Relaxed structures: SnGe3

In SnGe3, every Sn atom was replaced by C or Pb. Each began in the structure of SnGe3, and the atoms and the lattice relaxed within its symmetry.

SnGe3 (P-4m2), relaxed in r2SCAN (our DFT code):
{"group": "P-4m2", "cell": {"a": 4.172, "c": 5.926}, "sites": [["Ge", "1c", 0.5, 0.5, 0.5], ["Ge", "2g", 0, 0.5, 0.2676], ["Sn", "1a", 0, 0, 0]]}

SnGe3 (P-4m2), relaxed in WC (GPAW):
{"group": "P-4m2", "cell": {"a": 4.171, "c": 5.914}, "sites": [["Ge", "1c", 0.5, 0.5, 0.5], ["Ge", "2g", 0, 0.5, 0.2672], ["Sn", "1a", 0, 0, 0]]}

SnGe3 (P-4m2), relaxed in LAK (VASP):
{"group": "P-4m2", "cell": {"a": 4.261, "c": 6.05}, "sites": [["Ge", "1c", 0.5, 0.5, 0.5], ["Ge", "2g", 0, 0.5, 0.2668], ["Sn", "1a", 0, 0, 0]]}

SnGe3 (P-4m2), relaxed in OFR2 (VASP):
{"group": "P-4m2", "cell": {"a": 4.15, "c": 5.893}, "sites": [["Ge", "1c", 0.5, 0.5, 0.5], ["Ge", "2g", 0, 0.5, 0.2674], ["Sn", "1a", 0, 0, 0]]}

CGe3 (P-4m2), relaxed in WC (GPAW):
{"group": "P-4m2", "cell": {"a": 3.6, "c": 5.245}, "sites": [["C", "1a", 0, 0, 0], ["Ge", "1c", 0.5, 0.5, 0.5], ["Ge", "2g", 0, 0.5, 0.2048]]}

CGe3 (P-4m2), relaxed in LAK (VASP):
{"group": "P-4m2", "cell": {"a": 3.668, "c": 5.311}, "sites": [["C", "1a", 0, 0, 0], ["Ge", "1c", 0.5, 0.5, 0.5], ["Ge", "2g", 0, 0.5, 0.2087]]}

CGe3 (P-4m2), relaxed in OFR2 (VASP):
{"group": "P-4m2", "cell": {"a": 3.599, "c": 5.211}, "sites": [["C", "1a", 0, 0, 0], ["Ge", "1c", 0.5, 0.5, 0.5], ["Ge", "2g", 0, 0.5, 0.2078]]}

PbGe3 (P-4m2), relaxed in r2SCAN (our DFT code):
{"group": "P-4m2", "cell": {"a": 4.227, "c": 6.073}, "sites": [["Ge", "1c", 0.5, 0.5, 0.5], ["Ge", "2g", 0, 0.5, 0.2752], ["Pb", "1a", 0, 0, 0]]}

PbGe3 (P-4m2), relaxed in WC (GPAW):
{"group": "P-4m2", "cell": {"a": 4.223, "c": 6.059}, "sites": [["Ge", "1c", 0.5, 0.5, 0.5], ["Ge", "2g", 0, 0.5, 0.2747], ["Pb", "1a", 0, 0, 0]]}

PbGe3 (P-4m2), relaxed in LAK (VASP):
{"group": "P-4m2", "cell": {"a": 4.327, "c": 6.229}, "sites": [["Ge", "1c", 0.5, 0.5, 0.5], ["Ge", "2g", 0, 0.5, 0.2754], ["Pb", "1a", 0, 0, 0]]}

PbGe3 (P-4m2), relaxed in OFR2 (VASP):
{"group": "P-4m2", "cell": {"a": 4.197, "c": 6.02}, "sites": [["Ge", "1c", 0.5, 0.5, 0.5], ["Ge", "2g", 0, 0.5, 0.2754], ["Pb", "1a", 0, 0, 0]]}

PbGe3 (P-4m2), held on the lattice of SnGe3, relaxed in r2SCAN (our DFT code):
{"group": "P-4m2", "cell": {"a": 4.172, "c": 5.926}, "sites": [["Ge", "1c", 0.5, 0.5, 0.5], ["Ge", "2g", 0, 0.5, 0.2757], ["Pb", "1a", 0, 0, 0]]}

PbGe3 (P-4m2), held on the lattice of SnGe3, relaxed in WC (GPAW):
{"group": "P-4m2", "cell": {"a": 4.171, "c": 5.914}, "sites": [["Ge", "1c", 0.5, 0.5, 0.5], ["Ge", "2g", 0, 0.5, 0.2751], ["Pb", "1a", 0, 0, 0]]}

PbGe3 (P-4m2), held on the lattice of SnGe3, relaxed in LAK (VASP):
{"group": "P-4m2", "cell": {"a": 4.261, "c": 6.051}, "sites": [["Ge", "1c", 0.5, 0.5, 0.5], ["Ge", "2g", 0, 0.5, 0.2756], ["Pb", "1a", 0, 0, 0]]}

PbGe3 (P-4m2), held on the lattice of SnGe3, relaxed in OFR2 (VASP):
{"group": "P-4m2", "cell": {"a": 4.15, "c": 5.892}, "sites": [["Ge", "1c", 0.5, 0.5, 0.5], ["Ge", "2g", 0, 0.5, 0.2757], ["Pb", "1a", 0, 0, 0]]}
